Relaxed structures: SnPtS4

In SnPtS4, one S atom in 24 (next to 2 Pt and 1 Sn) was replaced by Cl or As. All runs used one cell of 36 atoms, in which the atoms and the lattice relaxed.

SnPtS4 (C2/m), relaxed in r2SCAN+D3(BJ) (VASP):
{"group": "C2/m", "cell": {"a": 12.85, "b": 3.599, "c": 6.225, "beta": 118.37}, "sites": [["Pt", "2d", 0, 0.5, 0.5], ["S", "4i", 0.1155, 0, 0.4665], ["S", "4i", 0.1224, 0.5, 0.9333], ["Sn", "2a", 0, 0, 0]]}

Cl substituting for S (next to 2 Pt and 1 Sn) in SnPtS4 (C2/m), 1 in 24, relaxed in r2SCAN+D3(BJ) (VASP):
36
Lattice="-6.4433 -5.4133 0.2184 6.4433 -5.4133 -0.2184 0.7497 5.4133 10.8711" pbc="T T T"
Sn 6.427 -5.413 -0.211
S 4.292 -5.413 1.163
S -2.176 -7.197 1.338
S -2.176 -3.63 1.338
S 0.684 -9.001 1.668
S 0.695 -5.413 1.663
S 0.684 -1.825 1.668
Pt 5.018 -3.554 2.52
Pt -1.425 -1.859 2.739
Pt -1.434 -5.413 2.755
S 2.922 -3.617 3.654
S -3.553 -5.413 3.871
S -3.521 -1.796 3.872
S -0.68 -7.185 4.176
S -0.68 -3.642 4.176
Cl -0.568 0 4.379
Sn 3.475 -5.413 5.346
Sn 3.607 -1.799 5.324
Sn -2.836 -3.614 5.543
S 1.368 -5.413 6.718
S 1.439 -1.802 6.684
S 1.439 1.802 6.684
S 4.285 -3.633 6.974
S 4.303 0 6.994
S -2.158 -1.781 7.192
Pt 2.169 -3.605 8.102
Pt 2.184 0 8.092
Pt -4.274 -1.808 8.32
S 0.052 -3.599 9.203
S 0.058 0 9.193
S 0.052 3.599 9.203
S 2.931 -1.804 9.501
S 2.931 1.804 9.501
S -3.536 0 9.739
Sn 0.766 -1.795 10.853
Sn 0.766 1.795 10.853

Cl substituting for S (next to 2 Pt and 1 Sn) in SnPtS4 (C2/m), 1 in 24, relaxed in rev-vdW-DF2 (VASP):
36
Lattice="-6.3663 -5.4587 0.2954 6.3663 -5.4587 -0.2954 0.6115 5.4587 10.8926" pbc="T T T"
Sn 6.351 -5.459 -0.289
S 4.192 -5.459 1.103
S -2.196 -7.262 1.361
S -2.196 -3.655 1.361
S 0.683 -9.077 1.691
S 0.693 -5.459 1.688
S 0.683 -1.841 1.691
Pt 4.929 -3.586 2.471
Pt -1.449 -5.459 2.78
Pt -1.438 -1.873 2.766
S 2.816 -3.645 3.6
S -3.578 -5.459 3.895
S -3.55 -1.814 3.895
S -0.688 -7.247 4.206
S -0.688 -3.671 4.206
Cl -0.582 0 4.38
Sn 3.347 -5.459 5.322
Sn 3.499 -1.814 5.297
Sn -2.867 -3.645 5.593
S 1.231 -5.459 6.716
S 1.31 -1.817 6.677
S 1.31 1.817 6.677
S 4.175 -3.664 6.968
S 4.193 0 6.992
S -2.191 -1.795 7.264
Pt 2.048 -3.633 8.1
Pt 2.062 0 8.091
Pt -4.318 -1.826 8.395
S -0.082 -3.627 9.2
S -0.077 0 9.191
S -0.082 3.627 9.2
S 2.818 -1.818 9.505
S 2.818 1.818 9.505
S -3.574 0 9.822
Sn 0.631 -1.809 10.875
Sn 0.631 1.809 10.875

As substituting for S (next to 2 Pt and 1 Sn) in SnPtS4 (C2/m), 1 in 24, spin-polarized, relaxed in r2SCAN+D3(BJ) (VASP):
36
Lattice="-6.3252 -5.4257 0.2495 6.3252 -5.4257 -0.2495 0.6959 5.4257 10.9431" pbc="T T T"
Sn -6.288 -5.426 0.269
S 4.247 -5.426 1.193
S -2.206 -7.185 1.318
S -2.206 -3.667 1.318
S 0.738 -8.999 1.646
S 0.738 -1.852 1.646
S 0.656 -5.426 1.656
Pt 4.974 -3.596 2.545
Pt -1.456 -5.426 2.764
Pt -1.351 -1.83 2.795
S 2.879 -3.65 3.694
S -3.573 -5.426 3.945
S -3.447 -1.775 3.944
S -0.67 -7.193 4.189
S -0.67 -3.658 4.189
As -0.539 0 4.228
Sn 3.519 -1.813 5.347
Sn -2.806 -3.612 5.596
Sn -2.799 0 5.703
S 1.35 -1.814 6.723
S 1.35 1.814 6.723
S 1.36 -5.426 6.753
S 4.202 0 7.001
S 4.205 -3.58 7.067
S -2.12 -1.846 7.316
Pt 2.086 0 8.126
Pt 2.086 -3.61 8.161
Pt -4.239 -1.816 8.411
S -0.021 0 9.232
S -0.02 -3.64 9.29
S -0.02 3.64 9.29
S 2.812 -1.791 9.551
S 2.812 1.791 9.551
S -3.472 0 9.797
Sn 0.637 -1.798 10.922
Sn 0.637 1.798 10.922

As substituting for S (next to 2 Pt and 1 Sn) in SnPtS4 (C2/m), 1 in 24, spin-polarized, relaxed in rev-vdW-DF2 (VASP) (doubtful):
36
Lattice="-6.1802 -5.4811 0.3576 6.1802 -5.4811 -0.3576 0.4935 5.4811 10.9577" pbc="T T T"
Sn -6.137 -5.481 0.388
S 4.088 -5.481 1.131
S -2.227 -7.259 1.34
S -2.227 -3.704 1.34
S 0.729 -9.084 1.677
S 0.649 -5.481 1.672
S 0.729 -1.878 1.677
Pt 4.809 -3.63 2.479
Pt -1.479 -5.481 2.787
Pt -1.372 -1.851 2.836
S 2.701 -3.688 3.622
S -3.614 -5.481 3.976
S -3.48 -1.793 3.98
S -0.694 -7.261 4.22
S -0.694 -3.701 4.22
As -0.494 0 4.286
Sn 3.33 -1.839 5.295
Sn -2.85 -3.642 5.653
Sn -2.752 0 5.754
S 1.208 -5.481 6.723
S 1.149 -1.832 6.699
S 1.149 1.832 6.699
S 4.012 0 6.965
S 4.026 -3.598 7.053
S -2.154 -1.883 7.41
Pt 1.9 -3.648 8.146
Pt 1.891 0 8.104
Pt -4.28 -1.833 8.504
S -0.226 0 9.217
S -0.215 -3.69 9.285
S -0.215 3.69 9.285
S 2.621 -1.804 9.538
S 2.621 1.804 9.538
S -3.506 0 9.895
Sn 0.432 -1.816 10.929
Sn 0.432 1.816 10.929
